Relaxed structures: CdAs2

In CdAs2, every As atom was replaced by P or Sb. Each began in the structure of CdAs2, and the atoms and the lattice relaxed within its symmetry.

CdSb2 (I4122), relaxed in LDA (GPAW):
{"group": "I4_122", "cell": {"a": 8.421, "c": 4.965}, "sites": [["Cd", "4a", 0, 0, 0], ["Sb", "8f", 0.0376, 0.25, 0.625]]}

CdP2 (I4122), held on the lattice of CdAs2, relaxed in r2SCAN (VASP):
{"group": "I4_122", "cell": {"a": 8.052, "c": 4.711}, "sites": [["Cd", "4a", 0, 0, 0], ["P", "8f", 0.0845, 0.25, 0.625]]}

CdP2 (I4122), held on the lattice of CdAs2, relaxed in LDA (GPAW):
{"group": "I4_122", "cell": {"a": 7.848, "c": 4.613}, "sites": [["Cd", "4a", 0, 0, 0], ["P", "8f", 0.0789, 0.25, 0.625]]}
